Relaxed structures: BaS3

One point defect at a time was put into BaS3: Ba vacancy; F interstitial. The perfect cell has 32 atoms. Its lattice was held, and the atoms relaxed.

A neutral Ba vacancy in BaS3 (P-421m), 32-atom cell, relaxed in PBEsol (Quantum ESPRESSO):
{"group": "I-4", "cell": {"a": 9.627, "c": 16.439}, "sites": [["Ba", "2b", 0, 0, 0.5], ["Ba", "2c", 0, 0.5, 0.25], ["Ba", "2d", 0, 0.5, 0.75], ["Ba", "4e", 0, 0, 0.2396], ["Ba", "4f", 0, 0.5, 0.5001], ["S", "8g", 0.0688, 0.7542, 0.3779], ["S", "8g", 0.0699, 0.7531, 0.6321], ["S", "8g", 0.0712, 0.7468, 0.1283], ["S", "8g", 0.0717, 0.745, 0.8783], ["S", "8g", 0.2459, 0.2527, 0.3009], ["S", "8g", 0.2488, 0.25, 0.0542]]}
